Trigonal KLaNBr from first principles

The starting structure is that of SrS (Fm-3m), with Sr replaced by equal parts of K and La and S replaced by equal parts of N and Br in one ordered arrangement.

Method
Structure relaxed by PBEsol in the program Quantum ESPRESSO. Also run on that structure: the hybrid HSE06 (VASP) and r2SCAN+D4 (VASP). Relaxed separately: the machine-learned potential PET-OMat-S+D3(BJ).

Computing times, on virtual CPUs of a shared Intel Xeon server
Method | k-points | One run
PBEsol (Quantum ESPRESSO) | 8×8×8 | 3.2 min on 2 CPUs
r2SCAN+D4 (VASP) | 8×8×8 | not given
HSE06 (VASP) | 5×5×5 | not given
PET-OMat-S+D3(BJ) | n/a | under 1 s on 1 CPU
One run is the wall time to compute the 4-atom cell from scratch, at fixed geometry with those k-points, plus any analysis of its bands, orbitals and charges, which differs between methods.

The formation energy's elemental references include the Br2 molecule.

Structure
The crystal is trigonal (R3m). Its primitive cell in extended XYZ format, in Å:
4
Lattice="0.966 -3.2296 1.9462 -0.966 3.2296 1.9462 -6.8779 -3.2301 -1.9462" pbc="T T T"
N -5.839 -1.746 0
K -3.213 -3.307 0
Br -1.339 -1.573 1.946
La -6.321 -3.063 1.946

Stability
At 0 K, PBEsol finds no imaginary vibration at the zone centre.

Properties
Property | Method and value
Band gap (eV) | PBEsol gives 2.04, HSE06 gives 3.17, r2SCAN+D4 gives 2.54
Formation energy (eV/atom) | PBEsol gives −1.424, PET-OMat-S+D3(BJ) gives −1.534
Volume per atom (Å³) | PBEsol gives 24.65, PET-OMat-S+D3(BJ) gives 24.91
Mean static permittivity | PBEsol gives 13.2
Bulk modulus (GPa) | PET-OMat-S+D3(BJ) gives 45
Harmonic-mean electron mass (m_e) | r2SCAN+D4 gives 0.473
Long-wavelength refractive index | PBEsol gives 2.22
Shear modulus (GPa) | PET-OMat-S+D3(BJ) gives 21
Debye temperature from elasticity (K) | PET-OMat-S+D3(BJ) gives 244

In PBEsol the gap is indirect; the valence edge is mainly N p.